Magnetic moments of Ca2NiIn2O6 (I4/mmm)

The starting structure is that of Tl2Ba2CuO6 (I4/mmm), with Cu replaced by Ni, Ba replaced by Ca, and Tl replaced by In.

Method
VASP relaxed the atoms and the lattice in PBE+U, with PBE PAW potentials (O, Ca_pv, Ni_pv, In_d), a 520 eV cutoff, Gaussian smearing of 0.05 eV, U = 6.2 eV on Ni d and 6×6×6 k-points along the computed cell's own vectors. r2SCAN was run once at that geometry, with no U, from the same starting spins. The spins are collinear and spin–orbit coupling is left out, so no moment has an orbital part. An atom's moment is the part within a sphere round it, so the atoms' moments needn't add up to the cell's. In a test, such moments on V to Ni lay typically 0.2 to 0.4 μB from measured ordered moments. In a test, a search of spin orders like the one below ended with antiparallel spins for three in four known antiferromagnets, and with parallel ones for seven in eight ferromagnets.

Computing times, on virtual CPUs of a shared server
Method | k-points | Work | Runs | Total CPU time
PBE+U (VASP) | 6×6×6 | 1 cell of 11 atoms, relaxed | 8 | 3.3 h
r2SCAN (VASP) | 6×6×6 | 1 cell of 11 atoms, fixed geometry | 1 | 22 min
A total includes any relaxation, mostly from another method's geometry, and further runs for band edges, spin states, other properties or references, whose cells and meshes can differ.

A machine-learned potential finds that the relaxed structure, once disturbed, distorts and gains about 45 meV per atom or more. In a metal, r2SCAN tends to overstate moments. The PBE+U formation energy is against the pure elements, each relaxed by the same method but with no U on Ni. It includes the fitted corrections of Wang et al. (2021) that the Materials Project uses: −0.687 eV for each O and −2.541 eV for each Ni. In a test on known compounds, such values lay typically 0.05 eV per atom from measured enthalpies, and over 0.18 in one case of ten. It doesn't show whether the crystal is stable against other compounds.

Structure
The crystal is tetragonal, I4/mmm (No. 139), with a = 3.700 Å, c = 21.707 Å. These and the sites are of the conventional cell, and the computed one has 11 atoms.

Element | Site | Position | Spin moment in PBE+U (μB) | Spin moment in r2SCAN (μB)
O | 4e | 0, 0, 0.2060 | 0.00 | 0.01
O | 4e | 0, 0, 0.3946 | 0.00 | 0.03
O | 4c | 0, 1/2, 0 | −0.03 | −0.01
Ca | 4e | 0, 0, 0.0734 | 0.00 | 0.00
Ni | 2b | 0, 0, 1/2 | 1.58 | 1.25
In | 4e | 0, 0, 0.3027 | 0.01 | 0.02

Results
Net spin moment of the 11-atom cell: PBE+U gives 1.55 μB, r2SCAN gives 1.38 μB
Formation energy: PBE+U gives −2.097 eV/atom
Volume: PBE+U gives 13.51 Å³ per atom

In PBE+U the state given has parallel spins, and no gap or one of under 0.1 eV. Its spins started with sizes of 3 μB on Ni. The crystal was first relaxed from a start with parallel spins, and two other patterns of signs were then tried at that geometry. The first state is the one given. The nearest other had antiparallel spins that cancel, and lay 2 meV per atom of Ni above it. So small a difference leaves the true order open. The relaxation kept the symmetry of the atoms and their starting spins. Any distortions of under 0.02 Å were then averaged out.